Relaxed structures: In7AlP2As6

In In7AlP2As6, one P atom in 4 (next to 4 In) was replaced by N or Sb. All runs used one cell of 32 atoms, in which the atoms and the lattice relaxed.

In7AlP2As6 (Pmm2), relaxed in r2SCAN (VASP):
{"group": "Pmm2", "cell": {"a": 4.239, "b": 8.538, "c": 11.932}, "sites": [["Al", "1d", 0.5, 0.5, 0.7455], ["As", "1a", 0, 0, 0.1199], ["As", "1a", 0, 0, 0.6243], ["As", "2h", 0.5, 0.2546, 0.3772], ["As", "2h", 0.5, 0.2646, 0.8667], ["In", "1c", 0.5, 0, 0.2517], ["In", "1c", 0.5, 0, 0.752], ["In", "1d", 0.5, 0.5, 0.2448], ["In", "2g", 0, 0.2593, 0.9973], ["In", "2g", 0, 0.261, 0.5072], ["P", "1b", 0, 0.5, 0.1245], ["P", "1b", 0, 0.5, 0.6406]]}

In7AlP2As6 (Pmm2), relaxed in PBEsol (Quantum ESPRESSO):
{"group": "Pmm2", "cell": {"a": 4.226, "b": 8.529, "c": 11.871}, "sites": [["Al", "1b", 0, 0.5, 0.745], ["As", "1c", 0.5, 0, 0.1198], ["As", "1c", 0.5, 0, 0.6239], ["As", "2g", 0, 0.2546, 0.377], ["As", "2g", 0, 0.2642, 0.8668], ["In", "1a", 0, 0, 0.2519], ["In", "1a", 0, 0, 0.7522], ["In", "1b", 0, 0.5, 0.2446], ["In", "2h", 0.5, 0.2595, 0.9977], ["In", "2h", 0.5, 0.2614, 0.5074], ["P", "1d", 0.5, 0.5, 0.1245], ["P", "1d", 0.5, 0.5, 0.6402]]}

In7AlP2As6 (Pmm2), relaxed in SOGGA11 (VASP):
{"group": "Pmm2", "cell": {"a": 4.262, "b": 8.637, "c": 11.914}, "sites": [["Al", "1b", 0, 0.5, 0.745], ["As", "1c", 0.5, 0, 0.1176], ["As", "1c", 0.5, 0, 0.6231], ["As", "2g", 0, 0.2544, 0.3776], ["As", "2g", 0, 0.2671, 0.8642], ["In", "1a", 0, 0, 0.2518], ["In", "1a", 0, 0, 0.7528], ["In", "1b", 0, 0.5, 0.2454], ["In", "2h", 0.5, 0.2606, 0.9964], ["In", "2h", 0.5, 0.2636, 0.5093], ["P", "1d", 0.5, 0.5, 0.1247], ["P", "1d", 0.5, 0.5, 0.6447]]}

N substituting for P (next to 4 In) in In7AlP2As6 (Pmm2), 1 in 4, relaxed in r2SCAN (VASP):
32
Lattice="8.4003 0 0 0 -8.4754 0 -4.2002 0 -11.7652" pbc="T T T"
In 4.2 -6.268 -11.734
In 4.2 -2.207 -11.734
As -2.044 -6.204 -10.257
As 2.044 -6.204 -10.257
As -2.044 -2.272 -10.257
As 2.044 -2.272 -10.257
In -2.007 0 -8.906
In 2.007 0 -8.906
Al -2.093 -4.238 -8.78
Al 2.093 -4.238 -8.78
P 4.2 -4.238 -7.557
P 0 -4.238 -7.514
As 4.2 0 -7.469
As 0 0 -7.23
In 4.2 -6.294 -6.007
In 4.2 -2.181 -6.007
In 0 -6.209 -5.865
In 0 -2.266 -5.865
As 2.157 -6.276 -4.372
As 6.243 -6.276 -4.372
As 2.157 -2.199 -4.372
As 6.243 -2.199 -4.372
In 2.12 0 -2.958
In 6.281 0 -2.958
In 2.335 -4.238 -2.705
In 6.066 -4.238 -2.705
P 0 -4.238 -1.491
N 4.2 -4.238 -1.453
As 0 0 -1.411
As 4.2 0 -1.382
In 4.2 -6.062 -0.155
In 4.2 -2.413 -0.155

N substituting for P (next to 4 In) in In7AlP2As6 (Pmm2), 1 in 4, relaxed in PBEsol (Quantum ESPRESSO):
32
Lattice="8.3679 0 0 0 -8.4657 0 -4.184 0 -11.7132" pbc="T T T"
In 4.184 -6.258 -11.686
In 4.184 -2.207 -11.686
As -2.031 -6.201 -10.214
As 2.031 -6.201 -10.214
As -2.031 -2.265 -10.214
As 2.031 -2.265 -10.214
In -1.991 0 -8.872
In 1.991 0 -8.872
Al -2.085 -4.233 -8.737
Al 2.085 -4.233 -8.737
P 0 -4.233 -7.475
P 4.184 -4.233 -7.516
As 4.184 0 -7.442
As 0 0 -7.183
In 4.184 -6.288 -5.987
In 4.184 -2.178 -5.987
In 0 -6.196 -5.837
In 0 -2.269 -5.837
As 2.151 -6.267 -4.348
As 6.216 -6.267 -4.348
As 2.151 -2.199 -4.348
As 6.216 -2.199 -4.348
In 2.114 0 -2.95
In 6.254 0 -2.95
In 2.331 -4.233 -2.684
In 6.037 -4.233 -2.684
P 0 -4.233 -1.489
N 4.184 -4.233 -1.447
As 0 0 -1.403
As 4.184 0 -1.368
In 4.184 -6.047 -0.168
In 4.184 -2.419 -0.168

N substituting for P (next to 4 In) in In7AlP2As6 (Pmm2), 1 in 4, relaxed in SOGGA11 (VASP):
32
Lattice="8.4448 0 0 0 -8.5948 0 -4.2224 0 -11.6834" pbc="T T T"
In 4.222 -6.328 -11.649
In 4.222 -2.267 -11.649
As -2.037 -6.268 -10.167
As 2.037 -6.268 -10.167
As -2.037 -2.327 -10.167
As 2.037 -2.327 -10.167
In -1.971 0 -8.876
In 1.971 0 -8.876
Al -2.102 -4.297 -8.709
Al 2.102 -4.297 -8.709
P 0 -4.297 -7.491
P 4.222 -4.297 -7.545
As 4.222 0 -7.484
As 0 0 -7.111
In 4.222 -6.394 -6.016
In 4.222 -2.201 -6.016
In 0 -6.265 -5.812
In 0 -2.329 -5.812
As 2.189 -6.359 -4.331
As 6.256 -6.359 -4.331
As 2.189 -2.236 -4.331
As 6.256 -2.236 -4.331
In 2.149 0 -2.928
In 6.296 0 -2.928
In 2.384 -4.297 -2.669
In 6.061 -4.297 -2.669
P 0 -4.297 -1.54
N 4.222 -4.297 -1.444
As 0 0 -1.366
As 4.222 0 -1.282
In 4.222 -6.106 -0.181
In 4.222 -2.489 -0.181

Sb substituting for P (next to 4 In) in In7AlP2As6 (Pmm2), 1 in 4, relaxed in r2SCAN (VASP):
32
Lattice="8.5429 0 0 0 -8.5966 0 -4.2714 0 -12.0088" pbc="T T T"
In 4.271 -6.368 -11.984
In 4.271 -2.229 -11.984
In 0 -6.492 -11.85
In 0 -2.105 -11.85
As -2.174 -6.339 -10.369
As 2.174 -6.339 -10.369
As -2.174 -2.258 -10.369
As 2.174 -2.258 -10.369
In -2.2 0 -8.995
In 2.2 0 -8.995
Al -2.141 -4.298 -8.944
Al 2.141 -4.298 -8.944
P 0 -4.298 -7.704
P 4.271 -4.298 -7.676
As 0 0 -7.584
As 4.271 0 -7.414
In 0 -6.394 -6.16
In 0 -2.203 -6.16
In 4.271 -6.334 -6.064
In 4.271 -2.263 -6.064
As 2.099 -6.438 -4.571
As 6.444 -6.438 -4.571
As 2.099 -2.158 -4.571
As 6.444 -2.158 -4.571
In 1.994 -4.298 -3.061
In 6.549 -4.298 -3.061
In 2.129 0 -3.016
In 6.413 0 -3.016
P 0 -4.298 -1.492
Sb 4.271 -4.298 -1.508
As 0 0 -1.438
As 4.271 0 -1.436

Sb substituting for P (next to 4 In) in In7AlP2As6 (Pmm2), 1 in 4, relaxed in PBEsol (Quantum ESPRESSO):
32
Lattice="8.5128 0 0 0 -8.5894 0 -4.2564 0 -11.951" pbc="T T T"
In 4.256 -6.362 -11.932
In 4.256 -2.227 -11.932
In 0 -6.488 -11.794
In 0 -2.101 -11.794
As -2.168 -6.337 -10.32
As 2.168 -6.337 -10.32
As -2.168 -2.253 -10.32
As 2.168 -2.253 -10.32
In -2.198 0 -8.955
In 2.198 0 -8.955
Al -2.133 -4.295 -8.895
Al 2.133 -4.295 -8.895
P 0 -4.295 -7.661
P 4.256 -4.295 -7.636
As 0 0 -7.549
As 4.256 0 -7.366
In 0 -6.386 -6.136
In 0 -2.203 -6.136
In 4.256 -6.321 -6.035
In 4.256 -2.268 -6.035
As 2.091 -6.434 -4.547
As 6.422 -6.434 -4.547
As 2.091 -2.156 -4.547
As 6.422 -2.156 -4.547
In 1.984 -4.295 -3.048
In 6.529 -4.295 -3.048
In 2.122 0 -3.003
In 6.391 0 -3.003
P 0 -4.295 -1.481
Sb 4.256 -4.295 -1.499
As 0 0 -1.43
As 4.256 0 -1.429

Sb substituting for P (next to 4 In) in In7AlP2As6 (Pmm2), 1 in 4, relaxed in SOGGA11 (VASP):
32
Lattice="8.592 0 0 0 -8.6987 0 -4.296 0 -11.9586" pbc="T T T"
In 4.296 -6.424 -11.933
In 4.296 -2.274 -11.933
In 0 -6.567 -11.761
In 0 -2.132 -11.761
As -2.202 -6.392 -10.29
As 2.202 -6.392 -10.29
As -2.202 -2.307 -10.29
As 2.202 -2.307 -10.29
In -2.265 0 -8.96
In 2.265 0 -8.96
Al -2.153 -4.349 -8.898
Al 2.153 -4.349 -8.898
P 0 -4.349 -7.724
P 4.296 -4.349 -7.692
As 0 0 -7.615
As 4.296 0 -7.3
In 0 -6.471 -6.193
In 0 -2.227 -6.193
In 4.296 -6.362 -6.038
In 4.296 -2.337 -6.038
As 2.095 -6.53 -4.565
As 6.497 -6.53 -4.565
As 2.095 -2.169 -4.565
As 6.497 -2.169 -4.565
In 1.991 -4.349 -3.082
In 6.601 -4.349 -3.082
In 2.144 0 -2.99
In 6.448 0 -2.99
P 0 -4.349 -1.489
Sb 4.296 -4.349 -1.507
As 0 0 -1.396
As 4.296 0 -1.399
